Relaxed structures: MgCd2Se3

A uniaxial stress strained MgCd2Se3 along [010]. Positive strain is tensile. Indices refer to the conventional cell of the ordered crystal (Cmc21). On the hexagonal axes of the simpler crystal in which Mg and Cd aren't told apart, [010] is of the type <10-10>. The atoms and the rest of the lattice relaxed, so that the only stress is the imposed one.

MgCd2Se3 (P21), -1% uniaxial strain along [010], relaxed in r2SCAN:
{"group": "P2_1", "cell": {"a": 4.324, "b": 7.01, "c": 11.251, "beta": 101.08}, "sites": [["Cd", "2a", 0.2221, 0.5001, 0.4442], ["Cd", "2a", 0.4451, 0.0028, 0.8903], ["Mg", "2a", 0.1106, 0.9997, 0.2211], ["Se", "2a", 0.1098, 0.3675, 0.2195], ["Se", "2a", 0.2202, 0.8789, 0.4403], ["Se", "2a", 0.4409, 0.3821, 0.8819]]}

MgCd2Se3 (P21), -1% uniaxial strain along [010], relaxed in PBEsol (doubtful: it relaxed to a cell whose proportions differ from the given one's by over 8%):
{"group": "P2_1", "cell": {"a": 4.3, "b": 6.965, "c": 11.175, "beta": 101.09}, "sites": [["Cd", "2a", 0.222, 0.5002, 0.4441], ["Cd", "2a", 0.445, 0.0026, 0.8902], ["Mg", "2a", 0.1107, 0.9996, 0.2213], ["Se", "2a", 0.1098, 0.3695, 0.2194], ["Se", "2a", 0.221, 0.8782, 0.4419], ["Se", "2a", 0.4413, 0.3808, 0.8828]]}

MgCd2Se3 (P21), -0.5% uniaxial strain along [010], relaxed in r2SCAN:
{"group": "P2_1", "cell": {"a": 4.313, "b": 7.003, "c": 11.304, "beta": 100.99}, "sites": [["Cd", "2a", 0.2221, 0.4999, 0.4443], ["Cd", "2a", 0.445, 0.0024, 0.8902], ["Mg", "2a", 0.1105, 0.9995, 0.221], ["Se", "2a", 0.1102, 0.3678, 0.2203], ["Se", "2a", 0.2198, 0.8792, 0.4396], ["Se", "2a", 0.4413, 0.3823, 0.8827]]}

MgCd2Se3 (P21), -0.5% uniaxial strain along [010], relaxed in PBEsol (doubtful: it relaxed to a cell whose proportions differ from the given one's by over 8%):
{"group": "P2_1", "cell": {"a": 4.29, "b": 6.958, "c": 11.228, "beta": 101.01}, "sites": [["Cd", "2a", 0.2221, 0.5, 0.4442], ["Cd", "2a", 0.4449, 0.0023, 0.89], ["Mg", "2a", 0.1106, 0.9994, 0.2212], ["Se", "2a", 0.1102, 0.3698, 0.2203], ["Se", "2a", 0.2206, 0.8785, 0.4411], ["Se", "2a", 0.4418, 0.3811, 0.8837]]}

MgCd2Se3 (P21), +0.5% uniaxial strain along [010], relaxed in r2SCAN:
{"group": "P2_1", "cell": {"a": 4.293, "b": 6.987, "c": 11.412, "beta": 100.84}, "sites": [["Cd", "2a", 0.2222, 0.4994, 0.4445], ["Cd", "2a", 0.445, 0.0018, 0.89], ["Mg", "2a", 0.1105, 0.999, 0.2209], ["Se", "2a", 0.111, 0.3683, 0.222], ["Se", "2a", 0.2191, 0.8797, 0.4381], ["Se", "2a", 0.4422, 0.3828, 0.8844]]}

MgCd2Se3 (P21), +0.5% uniaxial strain along [010], relaxed in PBEsol (doubtful: it relaxed to a cell whose proportions differ from the given one's by over 8%):
{"group": "P2_1", "cell": {"a": 4.269, "b": 6.941, "c": 11.335, "beta": 100.85}, "sites": [["Cd", "2a", 0.2222, 0.4996, 0.4445], ["Cd", "2a", 0.4448, 0.0016, 0.8897], ["Mg", "2a", 0.1105, 0.9988, 0.2209], ["Se", "2a", 0.1111, 0.3702, 0.2221], ["Se", "2a", 0.2199, 0.8791, 0.4396], ["Se", "2a", 0.4427, 0.3816, 0.8856]]}

MgCd2Se3 (P21), +1% uniaxial strain along [010], relaxed in r2SCAN:
{"group": "P2_1", "cell": {"a": 4.283, "b": 6.978, "c": 11.466, "beta": 100.76}, "sites": [["Cd", "2a", 0.2223, 0.4992, 0.4446], ["Cd", "2a", 0.4449, 0.0014, 0.8899], ["Mg", "2a", 0.1104, 0.9988, 0.2208], ["Se", "2a", 0.1114, 0.3686, 0.2227], ["Se", "2a", 0.2188, 0.88, 0.4374], ["Se", "2a", 0.4426, 0.3831, 0.8852]]}

MgCd2Se3 (P21), +1% uniaxial strain along [010], relaxed in PBEsol (doubtful: it relaxed to a cell whose proportions differ from the given one's by over 8%):
{"group": "P2_1", "cell": {"a": 4.26, "b": 6.933, "c": 11.388, "beta": 100.77}, "sites": [["Cd", "2a", 0.2222, 0.4994, 0.4446], ["Cd", "2a", 0.4447, 0.0013, 0.8895], ["Mg", "2a", 0.1104, 0.9985, 0.2208], ["Se", "2a", 0.1115, 0.3705, 0.2229], ["Se", "2a", 0.2195, 0.8794, 0.4389], ["Se", "2a", 0.4432, 0.3819, 0.8865]]}

MgCd2Se3 (P21), +1% uniaxial strain along [010], other dimensions held, relaxed in r2SCAN:
{"group": "P2_1", "cell": {"a": 4.301, "b": 6.997, "c": 11.468, "beta": 100.81}, "sites": [["Cd", "2a", 0.2222, 0.4992, 0.4445], ["Cd", "2a", 0.445, 0.0015, 0.89], ["Mg", "2a", 0.1105, 0.9989, 0.2209], ["Se", "2a", 0.1112, 0.3686, 0.2223], ["Se", "2a", 0.219, 0.8799, 0.4379], ["Se", "2a", 0.4423, 0.3829, 0.8848]]}

MgCd2Se3 (P21), +1% uniaxial strain along [010], other dimensions held, relaxed in PBEsol (doubtful: it relaxed to a cell whose proportions differ from the given one's by over 8%):
{"group": "P2_1", "cell": {"a": 4.28, "b": 6.949, "c": 11.39, "beta": 100.82}, "sites": [["Cd", "2a", 0.2222, 0.4994, 0.4445], ["Cd", "2a", 0.4448, 0.0012, 0.8896], ["Mg", "2a", 0.1105, 0.9986, 0.2209], ["Se", "2a", 0.1112, 0.3706, 0.2224], ["Se", "2a", 0.2198, 0.8794, 0.4395], ["Se", "2a", 0.4429, 0.3818, 0.886]]}
